Relaxed structures: Ti2RhSi2

In Ti2RhSi2, one Si atom in 12 was replaced by Ga, Ge or As. All runs used one cell of 30 atoms, in which the atoms and the lattice relaxed.

Ti2RhSi2 (P4/mbm), relaxed in HSE06:
{"group": "P4/mbm", "cell": {"a": 6.073, "c": 3.891}, "sites": [["Rh", "2b", 0, 0, 0.5], ["Si", "4h", 0.1388, 0.3612, 0.5], ["Ti", "4g", 0.1625, 0.6625, 0]]}

Ga substituting for Si in Ti2RhSi2 (P4/mbm), 1 in 12, relaxed in r2SCAN:
{"group": "Amm2", "cell": {"a": 11.667, "b": 8.687, "c": 8.647}, "sites": [["Ga", "2a", 0, 0, 0.8612], ["Rh", "4d", 0, 0.2431, 0.2479], ["Rh", "8f", 0.3344, 0.2499, 0.7501], ["Si", "2a", 0, 0, 0.1378], ["Si", "4c", 0.3331, 0, 0.8621], ["Si", "4c", 0.3339, 0, 0.1382], ["Si", "4d", 0, 0.1387, 0.501], ["Si", "8f", 0.3342, 0.1374, 0.4999], ["Ti", "2b", 0.5, 0, 0.3359], ["Ti", "2b", 0.5, 0, 0.6646], ["Ti", "4c", 0.167, 0, 0.3354], ["Ti", "4c", 0.1675, 0, 0.6627], ["Ti", "4e", 0.5, 0.164, 0.9997], ["Ti", "8f", 0.1685, 0.1659, 0.0018]]}

Ga substituting for Si in Ti2RhSi2 (P4/mbm), 1 in 12, relaxed in PBEsol:
{"group": "Amm2", "cell": {"a": 11.557, "b": 8.662, "c": 8.624}, "sites": [["Ga", "2a", 0, 0, 0.8612], ["Rh", "4d", 0, 0.2435, 0.248], ["Rh", "8f", 0.3344, 0.2499, 0.75], ["Si", "2a", 0, 0, 0.138], ["Si", "4c", 0.333, 0, 0.8617], ["Si", "4c", 0.3338, 0, 0.1385], ["Si", "4d", 0, 0.139, 0.5009], ["Si", "8f", 0.3342, 0.1376, 0.4999], ["Ti", "2b", 0.5, 0, 0.3358], ["Ti", "2b", 0.5, 0, 0.6647], ["Ti", "4c", 0.167, 0, 0.3354], ["Ti", "4c", 0.1674, 0, 0.6625], ["Ti", "4e", 0.5, 0.164, 0.9997], ["Ti", "8f", 0.1685, 0.1659, 0.0018]]}

Ga substituting for Si in Ti2RhSi2 (P4/mbm), 1 in 12, relaxed in HSE06:
{"group": "Amm2", "cell": {"a": 11.676, "b": 8.641, "c": 8.592}, "sites": [["Ga", "2a", 0, 0, 0.86], ["Rh", "4d", 0, 0.2427, 0.2476], ["Rh", "8f", 0.3339, 0.25, 0.7501], ["Si", "2a", 0, 0, 0.1387], ["Si", "4c", 0.3334, 0, 0.861], ["Si", "4c", 0.3345, 0, 0.1395], ["Si", "4d", 0, 0.1394, 0.501], ["Si", "8f", 0.3344, 0.1384, 0.5], ["Ti", "2b", 0.5, 0, 0.3382], ["Ti", "2b", 0.5, 0, 0.6624], ["Ti", "4c", 0.167, 0, 0.3359], ["Ti", "4c", 0.1677, 0, 0.6616], ["Ti", "4e", 0.5, 0.1622, 0.9995], ["Ti", "8f", 0.1685, 0.1656, 0.0021]]}

Ge substituting for Si in Ti2RhSi2 (P4/mbm), 1 in 12, relaxed in r2SCAN:
{"group": "Amm2", "cell": {"a": 11.679, "b": 8.671, "c": 8.651}, "sites": [["Ge", "2a", 0, 0, 0.862], ["Rh", "4d", 0, 0.2453, 0.2476], ["Rh", "8f", 0.3339, 0.2499, 0.7501], ["Si", "2a", 0, 0, 0.1406], ["Si", "4c", 0.3332, 0, 0.862], ["Si", "4c", 0.334, 0, 0.1379], ["Si", "4d", 0, 0.1381, 0.4995], ["Si", "8f", 0.3343, 0.1376, 0.5], ["Ti", "2b", 0.5, 0, 0.3362], ["Ti", "2b", 0.5, 0, 0.6644], ["Ti", "4c", 0.168, 0, 0.6616], ["Ti", "4c", 0.1683, 0, 0.3365], ["Ti", "4e", 0.5, 0.1637, 0.9997], ["Ti", "8f", 0.1685, 0.1648, 0.0016]]}

Ge substituting for Si in Ti2RhSi2 (P4/mbm), 1 in 12, relaxed in PBEsol:
{"group": "Amm2", "cell": {"a": 11.573, "b": 8.645, "c": 8.625}, "sites": [["Ge", "2a", 0, 0, 0.8618], ["Rh", "4d", 0, 0.2456, 0.2478], ["Rh", "8f", 0.3337, 0.2499, 0.7501], ["Si", "2a", 0, 0, 0.1409], ["Si", "4c", 0.3332, 0, 0.8617], ["Si", "4c", 0.3339, 0, 0.1383], ["Si", "4d", 0, 0.1384, 0.4995], ["Si", "8f", 0.3342, 0.138, 0.5], ["Ti", "2b", 0.5, 0, 0.3361], ["Ti", "2b", 0.5, 0, 0.6644], ["Ti", "4c", 0.1678, 0, 0.6618], ["Ti", "4c", 0.1681, 0, 0.3365], ["Ti", "4e", 0.5, 0.1637, 0.9998], ["Ti", "8f", 0.1683, 0.1648, 0.0014]]}

Ge substituting for Si in Ti2RhSi2 (P4/mbm), 1 in 12, relaxed in HSE06:
{"group": "Amm2", "cell": {"a": 11.679, "b": 8.621, "c": 8.6}, "sites": [["Ge", "2a", 0, 0, 0.8612], ["Rh", "4d", 0, 0.2453, 0.2477], ["Rh", "8f", 0.3338, 0.2499, 0.7501], ["Si", "2a", 0, 0, 0.1415], ["Si", "4c", 0.3332, 0, 0.861], ["Si", "4c", 0.334, 0, 0.1389], ["Si", "4d", 0, 0.1389, 0.4996], ["Si", "8f", 0.3342, 0.1385, 0.5], ["Ti", "2b", 0.5, 0, 0.3376], ["Ti", "2b", 0.5, 0, 0.663], ["Ti", "4c", 0.1679, 0, 0.6605], ["Ti", "4c", 0.1681, 0, 0.3377], ["Ti", "4e", 0.5, 0.1623, 0.9996], ["Ti", "8f", 0.1683, 0.1637, 0.0015]]}

As substituting for Si in Ti2RhSi2 (P4/mbm), 1 in 12, relaxed in r2SCAN:
{"group": "Amm2", "cell": {"a": 11.681, "b": 8.661, "c": 8.65}, "sites": [["As", "2a", 0, 0, 0.8643], ["Rh", "4d", 0, 0.2469, 0.2466], ["Rh", "8f", 0.3325, 0.25, 0.7503], ["Si", "2a", 0, 0, 0.144], ["Si", "4c", 0.3331, 0, 0.8619], ["Si", "4c", 0.3341, 0, 0.1375], ["Si", "4d", 0, 0.1369, 0.4975], ["Si", "8f", 0.3346, 0.1377, 0.5003], ["Ti", "2b", 0.5, 0, 0.3368], ["Ti", "2b", 0.5, 0, 0.6639], ["Ti", "4c", 0.1675, 0, 0.6607], ["Ti", "4c", 0.1693, 0, 0.3372], ["Ti", "4e", 0.5, 0.1628, 0.9997], ["Ti", "8f", 0.1683, 0.1647, 0.0016]]}

As substituting for Si in Ti2RhSi2 (P4/mbm), 1 in 12, relaxed in PBEsol:
{"group": "Amm2", "cell": {"a": 11.575, "b": 8.635, "c": 8.625}, "sites": [["As", "2a", 0, 0, 0.8638], ["Rh", "4d", 0, 0.2473, 0.2468], ["Rh", "8f", 0.3326, 0.25, 0.2503], ["Si", "2a", 0, 0, 0.1441], ["Si", "4c", 0.3331, 0, 0.8615], ["Si", "4c", 0.334, 0, 0.1378], ["Si", "4d", 0, 0.1373, 0.4976], ["Si", "8f", 0.3344, 0.138, 0.5004], ["Ti", "2b", 0.5, 0, 0.3367], ["Ti", "2b", 0.5, 0, 0.6639], ["Ti", "4c", 0.1672, 0, 0.6612], ["Ti", "4c", 0.1691, 0, 0.3371], ["Ti", "4e", 0.5, 0.1628, 0.9998], ["Ti", "8f", 0.168, 0.1646, 0.0013]]}

As substituting for Si in Ti2RhSi2 (P4/mbm), 1 in 12, relaxed in HSE06:
{"group": "Amm2", "cell": {"a": 11.682, "b": 8.607, "c": 8.599}, "sites": [["As", "2a", 0, 0, 0.8639], ["Rh", "4d", 0, 0.2473, 0.247], ["Rh", "8f", 0.3322, 0.25, 0.7502], ["Si", "2a", 0, 0, 0.1448], ["Si", "4c", 0.3332, 0, 0.8609], ["Si", "4c", 0.3342, 0, 0.1384], ["Si", "4d", 0, 0.1377, 0.4978], ["Si", "8f", 0.3345, 0.1386, 0.5003], ["Ti", "2b", 0.5, 0, 0.3384], ["Ti", "2b", 0.5, 0, 0.6622], ["Ti", "4c", 0.1674, 0, 0.6594], ["Ti", "4c", 0.1692, 0, 0.3388], ["Ti", "4e", 0.5, 0.1612, 0.9996], ["Ti", "8f", 0.1681, 0.1629, 0.0012]]}
